Relaxed structures: TlInTe2

In TlInTe2, every Tl atom was replaced by Na, K or Rb. Each began in the structure of TlInTe2, and the atoms and the lattice relaxed within its symmetry.

NaInTe2 (I4/mcm), relaxed in PBE (CP2K):
{"group": "I4/mcm", "cell": {"a": 8.477, "c": 7.314}, "sites": [["In", "4b", 0, 0.5, 0.25], ["Na", "4a", 0, 0, 0.25], ["Te", "8h", 0.1832, 0.3168, 0]]}

KInTe2 (I4/mcm), relaxed in PBE (CP2K):
{"group": "I4/mcm", "cell": {"a": 8.799, "c": 7.455}, "sites": [["In", "4b", 0, 0.5, 0.25], ["K", "4a", 0, 0, 0.25], ["Te", "8h", 0.1749, 0.3251, 0]]}

RbInTe2 (I4/mcm), relaxed in PBE (CP2K):
{"group": "I4/mcm", "cell": {"a": 9.051, "c": 7.544}, "sites": [["In", "4b", 0, 0.5, 0.25], ["Rb", "4a", 0, 0, 0.25], ["Te", "8h", 0.1688, 0.3312, 0]]}

KInTe2 (I4/mcm), held on the lattice of TlInTe2, relaxed in r2SCAN (VASP):
{"group": "I4/mcm", "cell": {"a": 8.658, "c": 7.281}, "sites": [["In", "4b", 0, 0.5, 0.25], ["K", "4a", 0, 0, 0.25], ["Te", "8h", 0.1764, 0.3236, 0]]}

KInTe2 (I4/mcm), held on the lattice of TlInTe2, relaxed in PBE (CP2K):
{"group": "I4/mcm", "cell": {"a": 8.718, "c": 7.334}, "sites": [["In", "4b", 0, 0.5, 0.25], ["K", "4a", 0, 0, 0.25], ["Te", "8h", 0.1775, 0.3225, 0]]}
